Monoclinic Ti3S4Te2 from first principles

Ti3S4Te2 was built from Hf3S4Te2 (C2/m; itself made from HfS2 by substitution) by replacing Hf by Ti.

We optimised the atoms and lattice with plane-wave r2SCAN+D3(BJ), keeping the symmetry. For comparison we relaxed it with the hybrid HSE06+D3(BJ) and rVV10.

Computing times, on virtual CPUs of a shared AMD EPYC server
Method | k-points | One run
r2SCAN+D3(BJ) | 8×8×4 | 66 s on 1 CPU
rVV10 | 8×8×4 | 51 s on 1 CPU
HSE06+D3(BJ) | 8×8×4 | 54 s on 8 CPUs
One run is the wall time to compute the 9-atom cell from scratch, at fixed geometry with those k-points, plus any analysis of its bands, orbitals and charges, which differs between methods.

The formation energy's elemental references include the S8 molecule. HSE06+D3(BJ): In tests on layered crystals, this functional made a layer's own lattice about 1% too small, and put the layers about 3% too close. HSE06+D3(BJ) tends to make a metal's bands too wide and its moments too large, so a GGA is often nearer to measurement. The density of states is a broadened average over interpolated bands, and can be 20% or more from the value at the Fermi level itself.

Formation energy (eV/atom): r2SCAN+D3(BJ) gives −1.319, HSE06+D3(BJ) gives −1.308, rVV10 gives −1.165
Volume per atom (Å³): r2SCAN+D3(BJ) gives 22.94, HSE06+D3(BJ) gives 20.97, rVV10 gives 23.61
Density of states at E_F (states/eV per atom): r2SCAN+D3(BJ) gives 0.25, HSE06+D3(BJ) gives 0.18, rVV10 gives 0.33
Highest phonon at Γ (cm⁻¹): rVV10 gives 350

It has no band gap in r2SCAN+D3(BJ), and the states at the Fermi level are mainly Ti d. It has none in HSE06+D3(BJ) either.

At 0 K, rVV10 finds no imaginary vibration at the zone centre.

The crystal is monoclinic (C2/m). Its primitive cell in JSON:
{"lattice_angstrom": [[0.0, -3.4603, 0.0], [-7.433, 1.7302, 0.1208], [2.809, 0.0, -8.0733]], "species": ["S", "S", "S", "S", "Te", "Te", "Ti", "Ti", "Ti"], "fractional": [[0.4486, 0.8972, 0.696], [0.2101, 0.4202, 0.6373], [0.7899, 0.5798, 0.3627], [0.5514, 0.1028, 0.304], [0.1416, 0.2832, 0.9998], [0.8584, 0.7168, 0.0002], [0.1699, 0.3399, 0.3464], [0.8301, 0.6601, 0.6536], [0.5, 0.0, 0.0]]}